Crystal record: LiAgGaBO4 (I-4)

This crystal was modelled from Ag2GaBO4 (I-4) by replacing 50% of the Ag by Na in an ordered pattern, then replacing Na by Li.

How was it computed?
Structure relaxed by r2SCAN in the program VASP. Also run on that structure: the hybrid HSE06 (VASP) and RPA@r2SCAN (VASP). Relaxed separately: PBEsol (VASP).

Computing times, on virtual CPUs of a shared Intel Xeon server
Method | k-points | One run
r2SCAN (VASP) | 10×10×10 | 5.4 min on 4 CPUs
PBEsol (VASP) | 10×10×10 | 2.6 min on 1 CPU
HSE06 (VASP) | 6×6×6 | 42 min on 16 CPUs
RPA@r2SCAN (VASP) | n/a | 31 min on 16 CPUs
One run is the wall time to compute the 8-atom cell from scratch, at fixed geometry with those k-points, plus any analysis of its bands, orbitals and charges, which differs between methods. The RPA's time for a cell covers about twenty starts of its program, on the primitive cell and several k-meshes, which count as one run.

The RPA's numerical error is about 5 meV per atom in a crystal with a clear gap and 15 in one without, or at times three times that, so it doesn't resolve smaller differences.

Where are the atoms?
The crystal is tetragonal (I-4). Its primitive cell in fractional coordinates:
a, b, c = 4.931, 4.931, 4.931 Å; α, β, γ = 122.89°, 122.89°, 85.07°
B 0.75 0.25 0.5
O 0.4669 0.9324 0.1416
O 0.0676 0.2092 0.5345
O 0.7908 0.3253 0.8584
O 0.6747 0.5331 0.4655
Ga 0.5 0.5 0
Li 0 0 0
Ag 0.25 0.75 0.5

Li has 4 O at 2.07 Å; Ga has 4 O at 1.87 Å; Ag has 4 O at 2.32 Å.

What does the calculation predict?
Property | r2SCAN | HSE06 | PBEsol | RPA@r2SCAN
Band gap (eV) | 1.73 | 2.96 | 1.17 | n/a
Formation energy (eV/atom) | −1.929 | n/a | −1.814 | −1.941
Volume per atom (Å³) | 10.10 | n/a | 10.02 | n/a
Harmonic-mean electron mass (m_e) | 0.402 | n/a | 0.387 | n/a
Harmonic-mean hole mass (m_e) | 1.48 | n/a | 1.44 | n/a

In r2SCAN the gap is indirect; the valence edge is mainly Ag d and O p; the conduction edge is mainly Ag s and O s.

What is known of its stability?
At 0 K, the machine-learned potential SevenNet-l3i5 finds no imaginary vibration in a supercell of 64 atoms.